Relaxed structures: Au5CuSn6

Biaxial strain was applied to Au5CuSn6 in the (0001) plane. Positive strain is tensile. The atoms and the rest of the lattice relaxed, so that the only stress is the imposed one.

Au5CuSn6 (P-3m1), -1.6% biaxial strain in the (0001) plane, relaxed in r2SCAN:
{"group": "P-3m1", "cell": {"a": 4.256, "c": 16.635}, "sites": [["Au", "1a", 0, 0, 0], ["Au", "2c", 0, 0, 0.1715], ["Au", "2c", 0, 0, 0.3432], ["Cu", "1b", 0, 0, 0.5], ["Sn", "2d", "1/3", "2/3", 0.2564], ["Sn", "2d", "1/3", "2/3", 0.5719], ["Sn", "2d", "1/3", "2/3", 0.9144]]}

Au5CuSn6 (P-3m1), -1.6% biaxial strain in the (0001) plane, relaxed in PBEsol:
{"group": "P-3m1", "cell": {"a": 4.235, "c": 16.494}, "sites": [["Au", "1a", 0, 0, 0], ["Au", "2c", 0, 0, 0.1713], ["Au", "2c", 0, 0, 0.3428], ["Cu", "1b", 0, 0, 0.5], ["Sn", "2d", "1/3", "2/3", 0.2563], ["Sn", "2d", "1/3", "2/3", 0.5722], ["Sn", "2d", "1/3", "2/3", 0.9144]]}

Au5CuSn6 (P-3m1), -0.8% biaxial strain in the (0001) plane, relaxed in r2SCAN:
{"group": "P-3m1", "cell": {"a": 4.291, "c": 16.529}, "sites": [["Au", "1a", 0, 0, 0], ["Au", "2c", 0, 0, 0.1713], ["Au", "2c", 0, 0, 0.343], ["Cu", "1b", 0, 0, 0.5], ["Sn", "2d", "1/3", "2/3", 0.2562], ["Sn", "2d", "1/3", "2/3", 0.5724], ["Sn", "2d", "1/3", "2/3", 0.9146]]}

Au5CuSn6 (P-3m1), -0.8% biaxial strain in the (0001) plane, relaxed in PBEsol:
{"group": "P-3m1", "cell": {"a": 4.269, "c": 16.39}, "sites": [["Au", "1a", 0, 0, 0], ["Au", "2c", 0, 0, 0.1712], ["Au", "2c", 0, 0, 0.3427], ["Cu", "1b", 0, 0, 0.5], ["Sn", "2d", "1/3", "2/3", 0.2562], ["Sn", "2d", "1/3", "2/3", 0.5725], ["Sn", "2d", "1/3", "2/3", 0.9146]]}

Au5CuSn6 (P-3m1), +0.8% biaxial strain in the (0001) plane, relaxed in r2SCAN:
{"group": "P-3m1", "cell": {"a": 4.36, "c": 16.357}, "sites": [["Au", "1a", 0, 0, 0], ["Au", "2c", 0, 0, 0.1711], ["Au", "2c", 0, 0, 0.3428], ["Cu", "1b", 0, 0, 0.5], ["Sn", "2d", "1/3", "2/3", 0.2559], ["Sn", "2d", "1/3", "2/3", 0.5731], ["Sn", "2d", "1/3", "2/3", 0.9147]]}

Au5CuSn6 (P-3m1), +0.8% biaxial strain in the (0001) plane, relaxed in PBEsol:
{"group": "P-3m1", "cell": {"a": 4.338, "c": 16.217}, "sites": [["Au", "1a", 0, 0, 0], ["Au", "2c", 0, 0, 0.171], ["Au", "2c", 0, 0, 0.3425], ["Cu", "1b", 0, 0, 0.5], ["Sn", "2d", "1/3", "2/3", 0.256], ["Sn", "2d", "1/3", "2/3", 0.5732], ["Sn", "2d", "1/3", "2/3", 0.9147]]}

Au5CuSn6 (P-3m1), +1.6% biaxial strain in the (0001) plane, relaxed in r2SCAN:
{"group": "P-3m1", "cell": {"a": 4.394, "c": 16.284}, "sites": [["Au", "1a", 0, 0, 0], ["Au", "2c", 0, 0, 0.1711], ["Au", "2c", 0, 0, 0.3427], ["Cu", "1b", 0, 0, 0.5], ["Sn", "2d", "1/3", "2/3", 0.2559], ["Sn", "2d", "1/3", "2/3", 0.5734], ["Sn", "2d", "1/3", "2/3", 0.9148]]}

Au5CuSn6 (P-3m1), +1.6% biaxial strain in the (0001) plane, relaxed in PBEsol:
{"group": "P-3m1", "cell": {"a": 4.372, "c": 16.142}, "sites": [["Au", "1a", 0, 0, 0], ["Au", "2c", 0, 0, 0.1709], ["Au", "2c", 0, 0, 0.3424], ["Cu", "1b", 0, 0, 0.5], ["Sn", "2d", "1/3", "2/3", 0.256], ["Sn", "2d", "1/3", "2/3", 0.5735], ["Sn", "2d", "1/3", "2/3", 0.9147]]}

Au5CuSn6 (P-3m1), +1.6% biaxial strain in the (0001) plane, other dimensions held, relaxed in r2SCAN:
{"group": "P-3m1", "cell": {"a": 4.394, "c": 16.438}, "sites": [["Au", "1a", 0, 0, 0], ["Au", "2c", 0, 0, 0.1712], ["Au", "2c", 0, 0, 0.3428], ["Cu", "1b", 0, 0, 0.5], ["Sn", "2d", "1/3", "2/3", 0.2559], ["Sn", "2d", "1/3", "2/3", 0.5733], ["Sn", "2d", "1/3", "2/3", 0.9148]]}

Au5CuSn6 (P-3m1), +1.6% biaxial strain in the (0001) plane, other dimensions held, relaxed in PBEsol:
{"group": "P-3m1", "cell": {"a": 4.372, "c": 16.3}, "sites": [["Au", "1a", 0, 0, 0], ["Au", "2c", 0, 0, 0.171], ["Au", "2c", 0, 0, 0.3425], ["Cu", "1b", 0, 0, 0.5], ["Sn", "2d", "1/3", "2/3", 0.2559], ["Sn", "2d", "1/3", "2/3", 0.5734], ["Sn", "2d", "1/3", "2/3", 0.9148]]}
